Relaxed structures: MoBiF6

In MoBiF6, one Bi atom in 4 was replaced by Sb or Pb. All runs used one cell of 32 atoms, in which the atoms and the lattice relaxed.

MoBiF6 (R-3), spin-polarized, relaxed in r2SCAN+rVV10:
{"group": "R-3", "cell": {"a": 5.194, "c": 15.629}, "sites": [["Bi", "3a", 0, 0, 0], ["F", "18f", 0.0093, 0.6915, 0.4201], ["Mo", "3b", 0, 0, 0.5]]}

MoBiF6 (R-3), spin-polarized, relaxed in HSE06 (doubtful: it relaxed to a cell whose proportions differ from the given one's by over 8%):
{"group": "R-3", "cell": {"a": 5.952, "c": 14.926}, "sites": [["Bi", "3a", 0, 0, 0], ["F", "18f", 0.0173, 0.5738, 0.2461], ["Mo", "3b", 0, 0, 0.5]]}

Sb substituting for Bi in MoBiF6 (R-3), 1 in 4, spin-polarized, relaxed in r2SCAN:
{"group": "R-3", "cell": {"a": 10.752, "c": 15.411}, "sites": [["Bi", "9e", 0, 0.5, 0], ["F", "18f", 0.0038, 0.1549, 0.4199], ["F", "18f", 0.0068, 0.6811, 0.7568], ["F", "18f", 0.0131, 0.1839, 0.7524], ["F", "18f", 0.0218, 0.846, 0.9154], ["Mo", "3b", 0, 0, 0.5], ["Mo", "9d", 0, 0.5, 0.5], ["Sb", "3a", 0, 0, 0]]}

Sb substituting for Bi in MoBiF6 (R-3), 1 in 4, spin-polarized, relaxed in PBEsol:
{"group": "R-3", "cell": {"a": 11.265, "c": 14.976}, "sites": [["Bi", "9e", 0, 0.5, 0], ["F", "18f", 0.0067, 0.6957, 0.7574], ["F", "18f", 0.0134, 0.1988, 0.7518], ["F", "18f", 0.0186, 0.1553, 0.4201], ["F", "18f", 0.0369, 0.8615, 0.9151], ["Mo", "3b", 0, 0, 0.5], ["Mo", "9d", 0, 0.5, 0.5], ["Sb", "3a", 0, 0, 0]]}

Sb substituting for Bi in MoBiF6 (R-3), 1 in 4, spin-polarized, relaxed in r2SCAN+rVV10:
{"group": "R-3", "cell": {"a": 10.368, "c": 15.568}, "sites": [["Bi", "9e", 0, 0.5, 0], ["F", "18f", 0.0027, 0.3409, 0.5766], ["F", "18f", 0.0065, 0.8463, 0.5802], ["F", "18f", 0.0121, 0.835, 0.9158], ["F", "18f", 0.0143, 0.1746, 0.7523], ["Mo", "3b", 0, 0, 0.5], ["Mo", "9d", 0, 0.5, 0.5], ["Sb", "3a", 0, 0, 0]]}

Sb substituting for Bi in MoBiF6 (R-3), 1 in 4, spin-polarized, relaxed in HSE06 (doubtful: it relaxed to a cell whose proportions differ from the given one's by over 8%):
{"group": "R-3", "cell": {"a": 11.87, "c": 14.865}, "sites": [["Bi", "9e", 0, 0.5, 0], ["F", "18f", 0.0028, 0.719, 0.7596], ["F", "18f", 0.0133, 0.2239, 0.7496], ["F", "18f", 0.0421, 0.1574, 0.4202], ["F", "18f", 0.0633, 0.8903, 0.9147], ["Mo", "3b", 0, 0, 0.5], ["Mo", "9d", 0, 0.5, 0.5], ["Sb", "3a", 0, 0, 0]]}

Pb substituting for Bi in MoBiF6 (R-3), 1 in 4, spin-polarized, relaxed in r2SCAN (doubtful):
{"group": "R-3", "cell": {"a": 10.763, "c": 15.542}, "sites": [["Bi", "9e", 0, 0.5, 0], ["F", "18f", 0.0044, 0.6498, 0.4164], ["F", "18f", 0.0078, 0.1556, 0.4202], ["F", "18f", 0.009, 0.8245, 0.9039], ["F", "18f", 0.0114, 0.1852, 0.7556], ["Mo", "3b", 0, 0, 0.5], ["Mo", "9d", 0, 0.5, 0.5], ["Pb", "3a", 0, 0, 0]]}

Pb substituting for Bi in MoBiF6 (R-3), 1 in 4, spin-polarized, relaxed in PBEsol:
{"group": "R-3", "cell": {"a": 11.299, "c": 15.11}, "sites": [["Bi", "9e", 0, 0.5, 0], ["F", "18f", 0.0088, 0.1986, 0.7567], ["F", "18f", 0.0174, 0.7039, 0.7493], ["F", "18f", 0.0242, 0.1564, 0.4207], ["F", "18f", 0.0245, 0.8392, 0.9059], ["Mo", "3b", 0, 0, 0.5], ["Mo", "9d", 0, 0.5, 0.5], ["Pb", "3a", 0, 0, 0]]}

Pb substituting for Bi in MoBiF6 (R-3), 1 in 4, spin-polarized, relaxed in r2SCAN+rVV10:
{"group": "R-3", "cell": {"a": 10.411, "c": 15.66}, "sites": [["Bi", "9e", 0, 0.5, 0], ["F", "18f", 0.0009, 0.8156, 0.9041], ["F", "18f", 0.002, 0.8459, 0.5802], ["F", "18f", 0.0053, 0.3512, 0.5832], ["F", "18f", 0.0139, 0.1764, 0.7543], ["Mo", "3b", 0, 0, 0.5], ["Mo", "9d", 0, 0.5, 0.5], ["Pb", "3a", 0, 0, 0]]}
